Relaxed structures: Cd5ZnSe3Te3

In Cd5ZnSe3Te3, one Te atom in 9 (site 2 of 3) was replaced by P, Sb or Bi. All runs used one cell of 36 atoms, in which the atoms and the lattice relaxed.

P substituting for Te (site 2 of 3) in Cd5ZnSe3Te3 (P3m1), 1 in 9, relaxed in r2SCAN:
{"group": "P31m", "cell": {"a": 7.577, "c": 21.898}, "sites": [["Cd", "1a", 0, 0, 0.0051], ["Cd", "1a", 0, 0, 0.3457], ["Cd", "1a", 0, 0, 0.6484], ["Cd", "2b", "1/3", "2/3", 0.0027], ["Cd", "2b", "1/3", "2/3", 0.3509], ["Cd", "2b", "1/3", "2/3", 0.6613], ["Cd", "3c", 0, 0.6633, 0.1641], ["Cd", "3c", 0, 0.6694, 0.819], ["P", "1a", 0, 0, 0.5334], ["Se", "3c", 0, 0.6652, 0.0433], ["Se", "3c", 0, 0.6702, 0.3862], ["Se", "3c", 0, 0.6719, 0.7001], ["Te", "1a", 0, 0, 0.215], ["Te", "1a", 0, 0, 0.8758], ["Te", "2b", "1/3", "2/3", 0.2187], ["Te", "2b", "1/3", "2/3", 0.5327], ["Te", "2b", "1/3", "2/3", 0.8736], ["Zn", "3c", 0, 0.7033, 0.5008]]}

P substituting for Te (site 2 of 3) in Cd5ZnSe3Te3 (P3m1), 1 in 9, relaxed in PBEsol:
{"group": "P31m", "cell": {"a": 7.504, "c": 21.698}, "sites": [["Cd", "1a", 0, 0, 0.3512], ["Cd", "1a", 0, 0, 0.6546], ["Cd", "1a", 0, 0, 0.995], ["Cd", "2b", "1/3", "2/3", 0.3388], ["Cd", "2b", "1/3", "2/3", 0.6495], ["Cd", "2b", "1/3", "2/3", 0.9974], ["Cd", "3c", 0, 0.6633, 0.836], ["Cd", "3c", 0, 0.6692, 0.181], ["P", "1a", 0, 0, 0.4662], ["Se", "3c", 0, 0.6652, 0.9567], ["Se", "3c", 0, 0.6701, 0.6136], ["Se", "3c", 0, 0.672, 0.3], ["Te", "1a", 0, 0, 0.1242], ["Te", "1a", 0, 0, 0.7849], ["Te", "2b", "1/3", "2/3", 0.1265], ["Te", "2b", "1/3", "2/3", 0.4675], ["Te", "2b", "1/3", "2/3", 0.7812], ["Zn", "3c", 0, 0.7021, 0.4987]]}

P substituting for Te (site 2 of 3) in Cd5ZnSe3Te3 (P3m1), 1 in 9, relaxed in r2SCAN+D4:
{"group": "P31m", "cell": {"a": 7.541, "c": 21.827}, "sites": [["Cd", "1a", 0, 0, 0.3518], ["Cd", "1a", 0, 0, 0.6544], ["Cd", "1a", 0, 0, 0.9947], ["Cd", "2b", "1/3", "2/3", 0.3388], ["Cd", "2b", "1/3", "2/3", 0.649], ["Cd", "2b", "1/3", "2/3", 0.9975], ["Cd", "3c", 0, 0.663, 0.836], ["Cd", "3c", 0, 0.6696, 0.1812], ["P", "1a", 0, 0, 0.4667], ["Se", "3c", 0, 0.665, 0.9566], ["Se", "3c", 0, 0.6703, 0.6136], ["Se", "3c", 0, 0.6722, 0.2999], ["Te", "1a", 0, 0, 0.1239], ["Te", "1a", 0, 0, 0.7849], ["Te", "2b", "1/3", "2/3", 0.1264], ["Te", "2b", "1/3", "2/3", 0.4674], ["Te", "2b", "1/3", "2/3", 0.7809], ["Zn", "3c", 0, 0.7028, 0.499]]}

Sb substituting for Te (site 2 of 3) in Cd5ZnSe3Te3 (P3m1), 1 in 9, relaxed in r2SCAN:
{"group": "P31m", "cell": {"a": 7.638, "c": 21.966}, "sites": [["Cd", "1a", 0, 0, 0.0036], ["Cd", "1a", 0, 0, 0.3474], ["Cd", "1a", 0, 0, 0.6597], ["Cd", "2b", "1/3", "2/3", 0.005], ["Cd", "2b", "1/3", "2/3", 0.3446], ["Cd", "2b", "1/3", "2/3", 0.6637], ["Cd", "3c", 0, 0.3315, 0.1636], ["Cd", "3c", 0, 0.3349, 0.8225], ["Sb", "1a", 0, 0, 0.5344], ["Se", "3c", 0, 0.3325, 0.043], ["Se", "3c", 0, 0.3341, 0.7034], ["Se", "3c", 0, 0.3355, 0.3824], ["Te", "1a", 0, 0, 0.2164], ["Te", "1a", 0, 0, 0.8748], ["Te", "2b", "1/3", "2/3", 0.2145], ["Te", "2b", "1/3", "2/3", 0.5338], ["Te", "2b", "1/3", "2/3", 0.8761], ["Zn", "3c", 0, 0.3252, 0.4959]]}

Sb substituting for Te (site 2 of 3) in Cd5ZnSe3Te3 (P3m1), 1 in 9, relaxed in PBEsol:
{"group": "P31m", "cell": {"a": 7.565, "c": 21.768}, "sites": [["Cd", "1a", 0, 0, 0.3402], ["Cd", "1a", 0, 0, 0.6523], ["Cd", "1a", 0, 0, 0.9968], ["Cd", "2b", "1/3", "2/3", 0.3365], ["Cd", "2b", "1/3", "2/3", 0.6557], ["Cd", "2b", "1/3", "2/3", 0.995], ["Cd", "3c", 0, 0.6647, 0.1776], ["Cd", "3c", 0, 0.6689, 0.8365], ["Sb", "1a", 0, 0, 0.4657], ["Se", "3c", 0, 0.6642, 0.6176], ["Se", "3c", 0, 0.6661, 0.2967], ["Se", "3c", 0, 0.6677, 0.9571], ["Te", "1a", 0, 0, 0.1254], ["Te", "1a", 0, 0, 0.7833], ["Te", "2b", "1/3", "2/3", 0.1238], ["Te", "2b", "1/3", "2/3", 0.4661], ["Te", "2b", "1/3", "2/3", 0.7856], ["Zn", "3c", 0, 0.6738, 0.5035]]}

Sb substituting for Te (site 2 of 3) in Cd5ZnSe3Te3 (P3m1), 1 in 9, relaxed in r2SCAN+D4:
{"group": "P31m", "cell": {"a": 7.603, "c": 21.89}, "sites": [["Cd", "1a", 0, 0, 0.3402], ["Cd", "1a", 0, 0, 0.6525], ["Cd", "1a", 0, 0, 0.9965], ["Cd", "2b", "1/3", "2/3", 0.3365], ["Cd", "2b", "1/3", "2/3", 0.6555], ["Cd", "2b", "1/3", "2/3", 0.9949], ["Cd", "3c", 0, 0.665, 0.1776], ["Cd", "3c", 0, 0.6687, 0.8365], ["Sb", "1a", 0, 0, 0.4656], ["Se", "3c", 0, 0.6644, 0.6176], ["Se", "3c", 0, 0.666, 0.2967], ["Se", "3c", 0, 0.6676, 0.957], ["Te", "1a", 0, 0, 0.1252], ["Te", "1a", 0, 0, 0.7832], ["Te", "2b", "1/3", "2/3", 0.1238], ["Te", "2b", "1/3", "2/3", 0.4662], ["Te", "2b", "1/3", "2/3", 0.7853], ["Zn", "3c", 0, 0.6746, 0.5042]]}

Bi substituting for Te (site 2 of 3) in Cd5ZnSe3Te3 (P3m1), 1 in 9, spin-polarized, relaxed in r2SCAN:
{"group": "P31m", "cell": {"a": 7.66, "c": 21.974}, "sites": [["Bi", "1a", 0, 0, 0.4646], ["Cd", "1a", 0, 0, 0.3359], ["Cd", "1a", 0, 0, 0.6537], ["Cd", "1a", 0, 0, 0.9966], ["Cd", "2b", "1/3", "2/3", 0.3346], ["Cd", "2b", "1/3", "2/3", 0.6578], ["Cd", "2b", "1/3", "2/3", 0.9943], ["Cd", "3c", 0, 0.6643, 0.1757], ["Cd", "3c", 0, 0.6694, 0.8366], ["Se", "3c", 0, 0.6635, 0.6188], ["Se", "3c", 0, 0.6643, 0.2956], ["Se", "3c", 0, 0.668, 0.9571], ["Te", "1a", 0, 0, 0.1255], ["Te", "1a", 0, 0, 0.7837], ["Te", "2b", "1/3", "2/3", 0.1233], ["Te", "2b", "1/3", "2/3", 0.4656], ["Te", "2b", "1/3", "2/3", 0.7867], ["Zn", "3c", 0, 0.6655, 0.5066]]}

Bi substituting for Te (site 2 of 3) in Cd5ZnSe3Te3 (P3m1), 1 in 9, spin-polarized, relaxed in PBEsol:
{"group": "P31m", "cell": {"a": 7.585, "c": 21.778}, "sites": [["Bi", "1a", 0, 0, 0.4651], ["Cd", "1a", 0, 0, 0.3364], ["Cd", "1a", 0, 0, 0.6526], ["Cd", "1a", 0, 0, 0.997], ["Cd", "2b", "1/3", "2/3", 0.335], ["Cd", "2b", "1/3", "2/3", 0.6578], ["Cd", "2b", "1/3", "2/3", 0.9943], ["Cd", "3c", 0, 0.6639, 0.1761], ["Cd", "3c", 0, 0.6701, 0.8367], ["Se", "3c", 0, 0.663, 0.6188], ["Se", "3c", 0, 0.6646, 0.2957], ["Se", "3c", 0, 0.6682, 0.9572], ["Te", "1a", 0, 0, 0.1256], ["Te", "1a", 0, 0, 0.7831], ["Te", "2b", "1/3", "2/3", 0.1232], ["Te", "2b", "1/3", "2/3", 0.4654], ["Te", "2b", "1/3", "2/3", 0.7869], ["Zn", "3c", 0, 0.6649, 0.5058]]}

Bi substituting for Te (site 2 of 3) in Cd5ZnSe3Te3 (P3m1), 1 in 9, spin-polarized, relaxed in r2SCAN+D4:
{"group": "P31m", "cell": {"a": 7.624, "c": 21.896}, "sites": [["Bi", "1a", 0, 0, 0.4646], ["Cd", "1a", 0, 0, 0.336], ["Cd", "1a", 0, 0, 0.6532], ["Cd", "1a", 0, 0, 0.9969], ["Cd", "2b", "1/3", "2/3", 0.3349], ["Cd", "2b", "1/3", "2/3", 0.6578], ["Cd", "2b", "1/3", "2/3", 0.9943], ["Cd", "3c", 0, 0.664, 0.1759], ["Cd", "3c", 0, 0.6698, 0.8367], ["Se", "3c", 0, 0.6633, 0.6188], ["Se", "3c", 0, 0.6643, 0.2957], ["Se", "3c", 0, 0.6682, 0.9571], ["Te", "1a", 0, 0, 0.1255], ["Te", "1a", 0, 0, 0.7832], ["Te", "2b", "1/3", "2/3", 0.1231], ["Te", "2b", "1/3", "2/3", 0.4656], ["Te", "2b", "1/3", "2/3", 0.7867], ["Zn", "3c", 0, 0.6656, 0.5064]]}
